Relaxed structures: TiFeSb4

Films of TiFeSb4 with (100) faces were cut to different thicknesses. Each has the bulk's composition, and bare surfaces. The in-plane lattice was held at the bulk's, and all atoms relaxed.

The (100) surface of TiFeSb4 (I422), 6.6 Å film, spin-polarized, relaxed in PBE (Quantum ESPRESSO):
12
Lattice="6.6475 0 0 0 5.7475 0 0 0 18.4199" pbc="T T F"
Sb 1.657 1.633 6.462
Sb 4.99 4.115 6.462
Ti 3.324 0 7.938
Fe 3.324 2.874 8.045
Sb 5.726 1.431 8.193
Sb 0.921 4.317 8.193
Sb 2.402 1.443 10.227
Sb 4.245 4.304 10.227
Fe 0 0 10.375
Ti 0 2.874 10.482
Sb 4.981 1.241 11.958
Sb 1.666 4.506 11.958

The (100) surface of TiFeSb4 (I422), 10.0 Å film, spin-polarized, relaxed in PBE (Quantum ESPRESSO):
18
Lattice="6.6475 0 0 0 5.7475 0 0 0 21.7389" pbc="T T F"
Sb 1.481 1.635 6.449
Sb 5.167 4.113 6.449
Ti 3.324 0 7.736
Fe 3.324 2.874 7.864
Sb 5.676 1.482 8.343
Sb 0.972 4.266 8.343
Sb 2.245 1.438 9.871
Sb 4.402 4.31 9.871
Fe 0 0 10.869
Ti 0 2.874 10.869
Sb 4.402 1.438 11.868
Sb 2.245 4.31 11.868
Sb 0.972 1.482 13.396
Sb 5.676 4.266 13.396
Fe 3.324 2.874 13.875
Ti 3.324 0 14.003
Sb 5.167 1.635 15.29
Sb 1.481 4.113 15.29

The (100) surface of TiFeSb4 (I422), 13.3 Å film, spin-polarized, relaxed in PBE (Quantum ESPRESSO):
24
Lattice="6.6475 0 0 0 5.7475 0 0 0 25.0579" pbc="T T F"
Sb 1.495 1.658 6.44
Sb 5.152 4.09 6.44
Ti 3.324 0 7.704
Fe 3.324 2.874 7.882
Sb 5.677 1.473 8.335
Sb 0.971 4.275 8.335
Sb 2.258 1.43 9.85
Sb 4.39 4.318 9.85
Ti 0 2.874 10.832
Fe 0 0 10.882
Sb 4.376 1.437 11.905
Sb 2.272 4.311 11.905
Sb 1.052 1.437 13.153
Sb 5.595 4.31 13.153
Ti 3.324 0 14.226
Fe 3.324 2.874 14.176
Sb 5.581 1.444 15.208
Sb 1.066 4.303 15.208
Sb 2.353 1.401 16.723
Sb 4.294 4.347 16.723
Fe 0 0 17.176
Ti 0 2.874 17.354
Sb 4.819 1.216 18.618
Sb 1.829 4.532 18.618
